Magnetic moments of EuSb2Nb2O9 (Cmc21)

The starting structure is that of BaBi2Nb2O9 (Cmc21), with Ba replaced by Eu, and Bi replaced by Sb.

Method
VASP relaxed the atoms and the lattice in PBE+U, with PBE PAW potentials (O, Nb_pv, Sb, Eu), a 520 eV cutoff, Gaussian smearing of 0.05 eV, U = 6 eV on Eu f and 4×4×4 k-points along the computed cell's own vectors. The spins are collinear and spin–orbit coupling is left out, so no moment has an orbital part. An atom's moment is the part within a sphere round it, so the atoms' moments needn't add up to the cell's. In a test, a search of spin orders like the one below ended with antiparallel spins for three in four known antiferromagnets, and with parallel ones for seven in eight ferromagnets.

Computing times, on virtual CPUs of a shared Intel Xeon server
Method | k-points | Work | Runs | Total CPU time
PBE+U (VASP) | 4×4×4 | 1 cell of 28 atoms, relaxed | 5 | 20 h
A total includes any relaxation, mostly from another method's geometry, and further runs for band edges, spin states, other properties or references, whose cells and meshes can differ.

The PBE+U formation energy is against the pure elements, each relaxed by the same method. It includes the fitted corrections of Wang et al. (2021) that the Materials Project uses: −0.687 eV for each O. In a test on known compounds, such values lay typically 0.05 eV per atom from measured enthalpies, and over 0.18 in one case of ten. It doesn't show whether the crystal is stable against other compounds.

Structure
The crystal is orthorhombic, Cmc21 (No. 36), with a = 25.068 Å, b = 5.643 Å, c = 5.815 Å. These and the sites are of the conventional cell, and the computed one has 28 atoms.

Element | Site | Position | Spin moment in PBE+U (μB)
O | 8b | 0.2506, 0.0304, 0.2672 | 0.00
O | 8b | 0.4328, 0.0198, 0.2037 | −0.01
O | 8b | 0.1576, 0.2998, 0.4243 | 0.00
O | 8b | 0.0829, 0.0214, 0.1696 | 0.00
O | 4a | 0, 0.2016, 0.4223 | −0.02
Nb | 8b | 0.0826, 0.2466, 0.4716 | 0.02
Sb | 8b | 0.2023, 0.2804, 0.1192 | 0.00
Eu | 4a | 0, 0.7483, 0.4784 | 6.69

Results
Property | Method and value
Net spin moment of the 28-atom cell | PBE+U gives 14.00 μB
Formation energy | PBE+U gives −2.672 eV/atom
Volume | PBE+U gives 14.69 Å³ per atom

In PBE+U the state given has parallel spins, and a gap at the computed k-points. Its spins started with sizes of 0.6 μB on Nb and 7 μB on Eu. The crystal was first relaxed from a start with parallel spins, and one other pattern of signs was then tried at that geometry. The first state is the one given. The other had antiparallel spins that cancel, and lay within 1 meV per atom of Eu of it, above or below. So small a difference leaves the true order open. The relaxation kept the symmetry of the atoms and their starting spins. Any distortions of under 0.02 Å were then averaged out.